CdSn2Se2Te (C2)

CdSn2Se2Te was modelled from MgPb2Se2Te (Imm2; itself made from PbSe by substitution) by replacing Mg by Cd, then replacing Pb by Sn, then rearranging the Se and Te atoms into a pattern of space group C2.

Method
Structure relaxed by PBEsol in the program VASP. Also run on that structure: SCAN (VASP). Relaxed separately: the machine-learned potential PET-OMat-S.

Computing times, on virtual CPUs of a shared server
Method | k-points | One run
PBEsol (VASP) | 6×6×5 | 2.7 min on 8 CPUs
SCAN (VASP) | 6×6×5 | 5.1 min on 16 CPUs
PET-OMat-S | n/a | under 1 s on 1 CPU
One run is the wall time to compute the 12-atom cell from scratch, at fixed geometry with those k-points, plus any analysis of its bands, orbitals and charges, which differs between methods.

The density of states is a broadened average over interpolated bands, and can be 20% or more from the value at the Fermi level itself.

Structure
data_CdSn2Se2Te
_symmetry_space_group_name_H-M 'C2'
_symmetry_Int_Tables_number 5
_cell_length_a 7.342
_cell_length_b 12.596
_cell_length_c 7.326
_cell_angle_alpha 90
_cell_angle_beta 109.7
_cell_angle_gamma 90
loop_
_atom_site_label
_atom_site_fract_x
_atom_site_fract_y
_atom_site_fract_z
Cd1 0.2505 0.422 0.7388
Se1 0 0.0789 0
Se2 0 0.5703 0.5
Se3 0 0.9139 0.5
Te1 0 0.416 0
Te2 0 0.7601 0
Se4 0 0.2608 0.5
Sn1 0.2484 0.2448 0.2621
Sn2 0.2348 0.0833 0.7401

Properties
Property | Method and value
Formation energy (eV/atom) | PBEsol gives −0.376, PET-OMat-S gives −0.387
Volume per atom (Å³) | PBEsol gives 26.58, PET-OMat-S gives 28.41
Density of states within 0.4 eV of E_F (states/eV per atom) | PBEsol gives 0.17, SCAN gives 0.12

It has no band gap in PBEsol.

Stability
At 0 K, local-orbital rev-vdW-DF2 in the program CP2K finds it unstable, with imaginary vibration at the zone centre (down to 35i cm⁻¹). In PBEsol another ordering, of space group C2/c, lies 5 meV/atom lower.